KZn2Ga (F-43m)

This crystal was built from KIn3 (Fm-3m) by replacing 33.3% of the In by Ga in an ordered pattern, then replacing In by Zn.

How was it computed?
Structure relaxed by PBEsol in the program VASP. Relaxed separately: the machine-learned potential PET-MAD-S 1.6 and r2SCAN (GPAW).

Computing times, on virtual CPUs of a shared server
Method | k-points | One run
PBEsol (VASP) | 8×8×8 | not given
r2SCAN (GPAW) | 8×8×8 | 81 s on 2 CPUs
PET-MAD-S 1.6 | n/a | under 1 s on 1 CPU
One run is the wall time to compute the 4-atom cell from scratch, at fixed geometry with those k-points, plus any analysis of its bands, orbitals and charges, which differs between methods.

A machine-learned potential finds that this structure, once disturbed, distorts and gains at least 241 meV per atom. The density of states is a broadened average over interpolated bands, and can be 20% or more from the value at the Fermi level itself.

Where are the atoms?
The crystal is cubic (F-43m). Its primitive cell in JSON:
{"lattice_angstrom": [[0.0, 3.4579, 3.4579], [3.4579, 0.0, 3.4579], [3.4579, 3.4579, 0.0]], "species": ["K", "Ga", "Zn", "Zn"], "fractional": [[0.0, 0.0, 0.0], [0.75, 0.75, 0.75], [0.25, 0.25, 0.25], [0.5, 0.5, 0.5]]}

What does the calculation predict?
Formation energy (eV/atom): PBEsol gives 0.306, PET-MAD-S 1.6 gives 0.290, r2SCAN gives 0.310
Volume per atom (Å³): PBEsol gives 20.67, PET-MAD-S 1.6 gives 21.53, r2SCAN gives 21.15
Density of states at E_F (states/eV per atom): PBEsol gives 0.43, r2SCAN gives 0.41
Highest phonon at Γ (cm⁻¹): PBEsol gives 204, PET-MAD-S 1.6 gives 206

It has no band gap in PBEsol, and the states at the Fermi level are mainly Ga p and Zn p. rVV10 in the program Quantum ESPRESSO disagrees on the formation energy, giving 0.155 eV/atom.

What is known of its stability?
At 0 K, PBEsol finds it unstable against strain, though local-orbital PBEsol in the program SIESTA finds no imaginary vibration at the zone centre. In PBEsol it is unstable against its elements.